AlScCl6 (R3)

AlScCl6 was derived from YScCl6 (R3; itself made from YI3 by substitution) by replacing Y by Al.

The geometry is from PBE+D3(BJ) (GPAW, 550 eV cutoff) under symmetry constraints. Single-point runs followed with the hybrid HSE06 (VASP). Values from the machine-learned potential PET-OMat-S+D3(BJ) follow a separate relaxation.

Computing times, on virtual CPUs of a shared server
Method | k-points | One run
PBE+D3(BJ) (GPAW) | 4×4×4 | 3.3 min on 2 CPUs
HSE06 (VASP) | 3×3×3 | not given
PET-OMat-S+D3(BJ) | n/a | under 1 s on 1 CPU
One run is the wall time to compute the 8-atom cell from scratch, at fixed geometry with those k-points, plus any analysis of its bands, orbitals and charges, which differs between methods.

{"space_group": "R3 (No. 146, hexagonal axes)", "abc_angstrom": [6.153, 6.153, 17.488], "angles": [90, 90, 120], "sites": [["Cl", "9b", 0.3157, 0.0144, 0.0885], ["Cl", "9b", 0.3141, 0.3029, 0.2447], ["Sc", "3a", 0, 0, 0.8338], ["Al", "3a", 0, 0, 0.1666]]}

Sc has 6 Cl at 2.48 Å; Al has 6 Cl at 2.34 Å.

Band gap (eV): PBE+D3(BJ) gives 3.72, HSE06 gives 5.31
Formation energy (eV/atom): PBE+D3(BJ) gives −1.960, PET-OMat-S+D3(BJ) gives −2.116
Volume per atom (Å³): PBE+D3(BJ) gives 23.89, PET-OMat-S+D3(BJ) gives 23.99
Bulk modulus (GPa): PET-OMat-S+D3(BJ) gives 19

In PBE+D3(BJ) the gap is indirect; the valence edge is mainly Cl p; the conduction edge is mainly Sc d.

At 0 K, PET-OMat-S+D3(BJ) finds no imaginary vibration in a supercell of 64 atoms.